Relaxed structures: InGa3Al2P6

In InGa3Al2P6, every P atom was replaced by N, As or Sb. Each began in the structure of InGa3Al2P6, and the atoms and the lattice relaxed within its symmetry.

InGa3Al2P6 (Pmm2), relaxed in LDA (GPAW):
{"group": "Pmm2", "cell": {"a": 3.888, "b": 11.67, "c": 5.495}, "sites": [["Al", "2h", 0.5, 0.1625, 0.5007], ["Ga", "1a", 0, 0, 0.0018], ["Ga", "2g", 0, 0.3273, 0.9992], ["In", "1d", 0.5, 0.5, 0.5], ["P", "1b", 0, 0.5, 0.2204], ["P", "1c", 0.5, 0, 0.7537], ["P", "2g", 0, 0.1643, 0.2564], ["P", "2h", 0.5, 0.323, 0.7559]]}

InGa3Al2N6 (Pmm2), relaxed in LDA (GPAW):
{"group": "Pmm2", "cell": {"a": 3.194, "b": 9.651, "c": 4.511}, "sites": [["Al", "2h", 0.5, 0.1597, 0.5012], ["Ga", "1a", 0, 0, 0.0014], ["Ga", "2g", 0, 0.3226, 0], ["In", "1d", 0.5, 0.5, 0.5048], ["N", "1b", 0, 0.5, 0.2057], ["N", "1c", 0.5, 0, 0.7432], ["N", "2g", 0, 0.1621, 0.2705], ["N", "2h", 0.5, 0.314, 0.7507]]}

InGa3Al2As6 (Pmm2), held on the lattice of InGa3Al2P6, relaxed in LDA (GPAW):
{"group": "Pmm2", "cell": {"a": 3.888, "b": 11.67, "c": 5.496}, "sites": [["Al", "2h", 0.5, 0.162, 0.4994], ["As", "1b", 0, 0.5, 0.2198], ["As", "1c", 0.5, 0, 0.7545], ["As", "2g", 0, 0.1641, 0.2563], ["As", "2h", 0.5, 0.3225, 0.7559], ["Ga", "1a", 0, 0, 0.0014], ["Ga", "2g", 0, 0.3271, 0.9994], ["In", "1d", 0.5, 0.5, 0.5022]]}
